Crystal record: B6N5As (Pmm2)

This crystal was modelled from B6N5P (Pmm2; itself made from BN by substitution) by replacing P by As.

Method
VASP relaxed the cell in r2SCAN, with PBE PAW potentials (B, N, As), a 520 eV cutoff, Gaussian smearing of 0.1 eV. A copy was also relaxed with PBEsol (VASP) and the machine-learned potential SevenNet-0.

Computing times, on virtual CPUs of a shared Intel Xeon server
Method | k-points | One run
r2SCAN (VASP) | 12×4×8 | not given
r2SCAN (GPAW) | 12×4×8 | 5 min on 8 CPUs
PBEsol (VASP) | 12×4×8 | not given
SCAN (VASP) | 12×4×8 | not given
MS0 (VASP) | 12×4×8 | not given
HSE06 (VASP) | 12×4×8 | not given
SevenNet-0 | n/a | under 1 s on 1 CPU
One run is the wall time to compute the 12-atom cell from scratch, at fixed geometry with those k-points, plus any analysis of its bands, orbitals and charges, which differs between methods. HSE06 (VASP) takes its exact exchange from every second k-point along each axis.

The density of states is a broadened average over interpolated bands, and can be 20% or more from the value at the Fermi level itself.

Properties
Property | r2SCAN | PBEsol | SevenNet-0
Formation energy (eV/atom) | −0.712 | −0.760 | −0.613
Volume per atom (Å³) | 7.02 | 6.92 | 6.96
Bulk modulus (GPa) | n/a | n/a | 241
Density of states within 0.4 eV of E_F (states/eV per atom) | 0.03 | 0.05 | n/a
Highest phonon at Γ (cm⁻¹) | n/a | 1133 | 1104

It has no band gap in r2SCAN, and the states at the Fermi level are mainly B p and As p. The tight-binding model GFN1-xTB disagrees on the band gap, giving 1.43 eV.

Stability
At 0 K, SevenNet-0 finds no imaginary vibration at the zone centre.

Structure
The crystal is orthorhombic (Pmm2). Its primitive cell in extended XYZ format, in Å:
12
Lattice="2.6949 0 0 0 8.2258 0 0 0 3.8002" pbc="T T T"
B 0 0 3.778
B 1.347 1.286 1.857
B 0 2.444 3.72
B 1.347 4.113 2.252
B 0 5.782 3.72
B 1.347 6.94 1.857
N 0 1.253 0.92
N 1.347 2.539 2.854
N 1.347 5.687 2.854
N 0 6.972 0.92
N 1.347 0 2.817
As 0 4.113 0.953